Relaxed structures: CaCdPH

In CaCdPH, one Ca atom in 8 was replaced by Sc or Lu. All runs used one cell of 32 atoms, in which the atoms and the lattice relaxed.

CaCdPH (P63mc), relaxed in r2SCAN+SOC (our DFT code):
{"group": "P6_3mc", "cell": {"a": 4.236, "c": 9.782}, "sites": [["Ca", "2b", "1/3", "2/3", 0.0005], ["Cd", "2a", 0, 0, 0.2535], ["H", "2a", 0, 0, 0.443], ["P", "2b", "1/3", "2/3", 0.672]]}

CaCdPH (P63mc), relaxed in MS-B86bl (VASP):
{"group": "P6_3mc", "cell": {"a": 4.275, "c": 9.887}, "sites": [["Ca", "2b", "1/3", "2/3", 0.5003], ["Cd", "2a", 0, 0, 0.2528], ["H", "2a", 0, 0, 0.4421], ["P", "2b", "1/3", "2/3", 0.1738]]}

Sc substituting for Ca in CaCdPH (P63mc), 1 in 8, relaxed in r2SCAN (our DFT code):
{"group": "P3m1", "cell": {"a": 8.438, "c": 9.657}, "sites": [["Ca", "1c", "2/3", "1/3", 0.5027], ["Ca", "3d", 0.0053, 0.5027, 0.9969], ["Ca", "3d", 0.1664, 0.3328, 0.4995], ["Cd", "1b", "1/3", "2/3", 0.2459], ["Cd", "1b", "1/3", "2/3", 0.7518], ["Cd", "3d", 0.3288, 0.1644, 0.7572], ["Cd", "3d", 0.3368, 0.1684, 0.2521], ["H", "1b", "1/3", "2/3", 0.4385], ["H", "1b", "1/3", "2/3", 0.9449], ["H", "3d", 0.2938, 0.1469, 0.9492], ["H", "3d", 0.3344, 0.1672, 0.4444], ["P", "1a", 0, 0, 0.673], ["P", "1c", "2/3", "1/3", 0.1612], ["P", "3d", 0.163, 0.326, 0.168], ["P", "3d", 0.5011, 0.0022, 0.6771], ["Sc", "1a", 0, 0, 0.001]]}

Sc substituting for Ca in CaCdPH (P63mc), 1 in 8, relaxed in PBEsol (our DFT code):
{"group": "P3m1", "cell": {"a": 8.361, "c": 9.459}, "sites": [["Ca", "1c", "2/3", "1/3", 0.499], ["Ca", "3d", 0.0033, 0.5016, 0.996], ["Ca", "3d", 0.1661, 0.3322, 0.4989], ["Cd", "1b", "1/3", "2/3", 0.2449], ["Cd", "1b", "1/3", "2/3", 0.7517], ["Cd", "3d", 0.3325, 0.1662, 0.7572], ["Cd", "3d", 0.3345, 0.1673, 0.2526], ["H", "1b", "1/3", "2/3", 0.4402], ["H", "1b", "1/3", "2/3", 0.9471], ["H", "3d", 0.3003, 0.1502, 0.9528], ["H", "3d", 0.3289, 0.1644, 0.448], ["P", "1a", 0, 0, 0.6807], ["P", "1c", "2/3", "1/3", 0.1643], ["P", "3d", 0.1628, 0.3256, 0.1643], ["P", "3d", 0.5009, 0.0019, 0.6731], ["Sc", "1a", 0, 0, 0.9953]]}

Sc substituting for Ca in CaCdPH (P63mc), 1 in 8, relaxed in r2SCAN+SOC (our DFT code):
{"group": "P3m1", "cell": {"a": 8.435, "c": 9.658}, "sites": [["Ca", "1c", "2/3", "1/3", 0.5029], ["Ca", "3d", 0.0054, 0.5027, 0.9969], ["Ca", "3d", 0.1664, 0.3329, 0.4994], ["Cd", "1b", "1/3", "2/3", 0.2459], ["Cd", "1b", "1/3", "2/3", 0.7518], ["Cd", "3d", 0.3285, 0.1642, 0.7572], ["Cd", "3d", 0.337, 0.1685, 0.2522], ["H", "1b", "1/3", "2/3", 0.4384], ["H", "1b", "1/3", "2/3", 0.9448], ["H", "3d", 0.2936, 0.1468, 0.9492], ["H", "3d", 0.3348, 0.1674, 0.4443], ["P", "1a", 0, 0, 0.6723], ["P", "1c", "2/3", "1/3", 0.161], ["P", "3d", 0.163, 0.3261, 0.1682], ["P", "3d", 0.5011, 0.0022, 0.6772], ["Sc", "1a", 0, 0, 0.0014]]}

Sc substituting for Ca in CaCdPH (P63mc), 1 in 8, relaxed in MS-B86bl (VASP):
{"group": "P3m1", "cell": {"a": 8.509, "c": 9.752}, "sites": [["Ca", "1c", "2/3", "1/3", 0.5034], ["Ca", "3d", 0.0061, 0.503, 0.9958], ["Ca", "3d", 0.1656, 0.3311, 0.4991], ["Cd", "1b", "1/3", "2/3", 0.2455], ["Cd", "1b", "1/3", "2/3", 0.7503], ["Cd", "3d", 0.3285, 0.1642, 0.7573], ["Cd", "3d", 0.3369, 0.1684, 0.2507], ["H", "1b", "1/3", "2/3", 0.4375], ["H", "1b", "1/3", "2/3", 0.9434], ["H", "3d", 0.2943, 0.1472, 0.9493], ["H", "3d", 0.3338, 0.1669, 0.4433], ["P", "1a", 0, 0, 0.6761], ["P", "1c", "2/3", "1/3", 0.1629], ["P", "3d", 0.1629, 0.3258, 0.1695], ["P", "3d", 0.5012, 0.0024, 0.6789], ["Sc", "1a", 0, 0, 0.0013]]}

Lu substituting for Ca in CaCdPH (P63mc), 1 in 8, relaxed in r2SCAN (our DFT code):
{"group": "P3m1", "cell": {"a": 8.46, "c": 9.643}, "sites": [["Ca", "1c", "2/3", "1/3", 0.5], ["Ca", "3d", 0.0026, 0.5013, 0.9969], ["Ca", "3d", 0.166, 0.3319, 0.5003], ["Cd", "1b", "1/3", "2/3", 0.2452], ["Cd", "1b", "1/3", "2/3", 0.7524], ["Cd", "3d", 0.3355, 0.1678, 0.2531], ["Cd", "3d", 0.3356, 0.1678, 0.7544], ["H", "1b", "1/3", "2/3", 0.4377], ["H", "1b", "1/3", "2/3", 0.9452], ["H", "3d", 0.3076, 0.1538, 0.9487], ["H", "3d", 0.3275, 0.1638, 0.4457], ["Lu", "1a", 0, 0, 0.9965], ["P", "1a", 0, 0, 0.6867], ["P", "1c", "2/3", "1/3", 0.1673], ["P", "3d", 0.1632, 0.3263, 0.1669], ["P", "3d", 0.5004, 0.0008, 0.6743]]}

Lu substituting for Ca in CaCdPH (P63mc), 1 in 8, relaxed in PBEsol (our DFT code):
{"group": "P3m1", "cell": {"a": 8.381, "c": 9.467}, "sites": [["Ca", "1c", "2/3", "1/3", 0.4985], ["Ca", "3d", 0.0017, 0.5009, 0.9957], ["Ca", "3d", 0.1661, 0.3322, 0.4989], ["Cd", "1b", "1/3", "2/3", 0.2451], ["Cd", "1b", "1/3", "2/3", 0.7525], ["Cd", "3d", 0.3352, 0.1676, 0.2534], ["Cd", "3d", 0.336, 0.168, 0.7545], ["H", "1b", "1/3", "2/3", 0.4402], ["H", "1b", "1/3", "2/3", 0.9478], ["H", "3d", 0.3108, 0.1554, 0.9516], ["H", "3d", 0.3276, 0.1638, 0.4485], ["Lu", "1a", 0, 0, 0.996], ["P", "1a", 0, 0, 0.6858], ["P", "1c", "2/3", "1/3", 0.1665], ["P", "3d", 0.1633, 0.3266, 0.1654], ["P", "3d", 0.5003, 0.0006, 0.6719]]}

Lu substituting for Ca in CaCdPH (P63mc), 1 in 8, relaxed in r2SCAN+SOC (our DFT code):
{"group": "P3m1", "cell": {"a": 8.458, "c": 9.64}, "sites": [["Ca", "1c", "2/3", "1/3", 0.5001], ["Ca", "3d", 0.0027, 0.5013, 0.9969], ["Ca", "3d", 0.166, 0.332, 0.5002], ["Cd", "1b", "1/3", "2/3", 0.2452], ["Cd", "1b", "1/3", "2/3", 0.7525], ["Cd", "3d", 0.3354, 0.1677, 0.7544], ["Cd", "3d", 0.3356, 0.1678, 0.2531], ["H", "1b", "1/3", "2/3", 0.4376], ["H", "1b", "1/3", "2/3", 0.9452], ["H", "3d", 0.3071, 0.1536, 0.9487], ["H", "3d", 0.3277, 0.1638, 0.4457], ["Lu", "1a", 0, 0, 0.9965], ["P", "1a", 0, 0, 0.6864], ["P", "1c", "2/3", "1/3", 0.1672], ["P", "3d", 0.1631, 0.3263, 0.167], ["P", "3d", 0.5004, 0.0007, 0.6745]]}

Lu substituting for Ca in CaCdPH (P63mc), 1 in 8, relaxed in MS-B86bl (VASP):
{"group": "P3m1", "cell": {"a": 8.537, "c": 9.715}, "sites": [["Ca", "1c", "2/3", "1/3", 0.4998], ["Ca", "3d", 0.0046, 0.5023, 0.995], ["Ca", "3d", 0.1649, 0.3298, 0.5], ["Cd", "1b", "1/3", "2/3", 0.245], ["Cd", "1b", "1/3", "2/3", 0.7495], ["Cd", "3d", 0.334, 0.167, 0.7555], ["Cd", "3d", 0.3362, 0.1681, 0.2507], ["H", "1b", "1/3", "2/3", 0.4371], ["H", "1b", "1/3", "2/3", 0.9431], ["H", "3d", 0.3052, 0.1526, 0.9497], ["H", "3d", 0.3283, 0.1642, 0.4438], ["Lu", "1a", 0, 0, 0.0019], ["P", "1a", 0, 0, 0.6883], ["P", "1c", "2/3", "1/3", 0.1672], ["P", "3d", 0.163, 0.326, 0.1685], ["P", "3d", 0.5008, 0.0016, 0.6767]]}
